Computed properties of In2BPBi2 (I-4m2)

This crystal was modelled from In2GaPSb2 (I-4m2; itself made from InSb by substitution) by replacing Sb by Bi, then replacing Ga by Al, then replacing Al by B.

r2SCAN: meta-GGA DFT (VASP), gave the structure
PBEsol: plane-wave DFT (GPAW), relaxed for itself
PET-OMAD-S: machine-learned potential, relaxed for itself
LDA: plane-wave DFT (VASP), relaxed for itself

Computing times, on virtual CPUs of a shared Intel Xeon server
Method | k-points | One run
r2SCAN (VASP) | 8×8×8 | not given
r2SCAN (GPAW) | 8×8×8 | 14 min on 8 CPUs
PBEsol (GPAW) | 8×8×8 | 13 min on 2 CPUs
LDA (VASP) | 8×8×8 | not given
r2SCAN+D4 (VASP) | 8×8×8 | not given
HSE03 (VASP) | 5×5×5 | not given
PET-OMAD-S | n/a | under 1 s on 1 CPU
One run is the wall time to compute the 6-atom cell from scratch, at fixed geometry with those k-points, plus any analysis of its bands, orbitals and charges, which differs between methods.

The formation energy's elemental references include orthorhombic P. The density of states is a broadened average over interpolated bands, and can be 20% or more from the value at the Fermi level itself.

Formation energy (eV/atom): r2SCAN gives 0.262, PBEsol gives 0.338, PET-OMAD-S gives 0.323, LDA gives 0.363
Volume per atom (Å³): r2SCAN gives 27.98, PBEsol gives 27.33, PET-OMAD-S gives 27.37, LDA gives 26.98
Bulk modulus (GPa): PET-OMAD-S gives 54
Density of states within 0.4 eV of E_F (states/eV per atom): r2SCAN gives 0.21, PBEsol gives 0.26, LDA gives 0.25

It has no band gap in r2SCAN.

At 0 K, PET-OMAD-S finds no imaginary vibration in a supercell of 24 atoms. In r2SCAN it is unstable against its elements.

Tetragonal, I-4m2 (No. 119), with a = 4.216 Å, c = 18.896 Å
P 2d (1/2, 0, 1/4)
B 2b (0, 0, 1/2)
In 4e (0, 0, 0.1719)
Bi 4f (0, 1/2, 0.0688)